TiNi4Cu3 (I4/mmm)

The starting structure is a calculated one from the Alexandria database (agm006065619).

Structure relaxed by r2SCAN in our DFT code. Also run on that structure: the hybrid HSE06 (our DFT code). Relaxed separately: PBEsol (our DFT code) and the machine-learned potential PET-OMat-S.

Computing times, on virtual CPUs of a shared Intel Xeon server
Method | k-points | One run
r2SCAN (our DFT code) | 10×10×10 | 2.2 min on 1 CPU
r2SCAN (VASP) | 10×10×10 | not given
PBEsol (our DFT code) | 10×10×10 | 81 s on 1 CPU
MS1 (VASP) | 10×10×10 | not given
r2SCAN (our DFT code, second run) | 10×10×10 | 1.7 min on 1 CPU
HSE06 (our DFT code) | 10×10×10 | 61 s on 16 CPUs
PET-OMat-S | n/a | under 1 s on 1 CPU
One run is the wall time to compute the 8-atom cell from scratch, at fixed geometry with those k-points, plus any analysis of its bands, orbitals and charges, which differs between methods.

The properties listed below are for a state with no moment on Ni. HSE06 tends to make a metal's bands too wide and its moments too large, so a GGA is often nearer to measurement. The density of states is a broadened average over interpolated bands, and can be 20% or more from the value at the Fermi level itself.

Property | Method and value
Formation energy (eV/atom) | r2SCAN gives −0.142, PBEsol gives −0.176, PET-OMat-S gives −0.176
Volume per atom (Å³) | r2SCAN gives 11.33, PBEsol gives 11.21, PET-OMat-S gives 11.64
Bulk modulus (GPa) | PBEsol gives 196, PET-OMat-S gives 172
Density of states at E_F (states/eV per atom) | r2SCAN gives 0.62, HSE06 gives 0.38, PBEsol gives 0.64
Shear modulus (GPa) | PBEsol gives 73, PET-OMat-S gives 67
Debye temperature from elasticity (K) | PBEsol gives 432, PET-OMat-S gives 415
Highest phonon at Γ (cm⁻¹) | PBEsol gives 290, PET-OMat-S gives 276

It has no band gap in r2SCAN. It has none in HSE06 either.

At 0 K, PBEsol finds no imaginary vibration at the zone centre.

The crystal is tetragonal, I4/mmm (No. 139), with a = 3.656 Å, c = 13.559 Å. Its sites are Ti 2a (0, 0, 0); Ni 8g (0, 1/2, 0.1256); Cu 2b (0, 0, 1/2), 4e (0, 0, 0.2517).